NaZrIr4 (F-43m)

This crystal was derived from SrZrIr4 (F-43m; itself made from TbCo2 by substitution) by replacing Sr by Na.

The geometry is from PBEsol (GPAW, 550 eV cutoff) under symmetry constraints. Values from the machine-learned potential PET-MAD-S 1.6 follow a separate relaxation.

Computing times, on virtual CPUs of a shared server
Method | k-points | One run
PBEsol (GPAW) | 9×9×9 | 3 min on 2 CPUs
PET-MAD-S 1.6 | n/a | under 1 s on 1 CPU
One run is the wall time to compute the 6-atom cell from scratch, at fixed geometry with those k-points, plus any analysis of its bands, orbitals and charges, which differs between methods.

The density of states is a broadened average over interpolated bands, and can be 20% or more from the value at the Fermi level itself.

The crystal is cubic, F-43m (No. 216), with a = 7.328 Å. Its sites are Na 4a (0, 0, 0); Zr 4d (1/4, 1/4, 3/4); Ir 16e (0.125, 0.125, 0.375).

At 0 K, PET-MAD-S 1.6 finds no imaginary vibration in a supercell of 48 atoms.

Method | Formation energy (eV/atom) | Volume per atom (Å³) | Bulk modulus (GPa) | Density of states at E_F (states/eV per atom)
PBEsol | −0.248 | 16.40 | n/a | 1.02
PET-MAD-S 1.6 | −0.406 | 16.50 | 215 | n/a

It has no band gap in PBEsol, and the states at the Fermi level are mainly Ir d.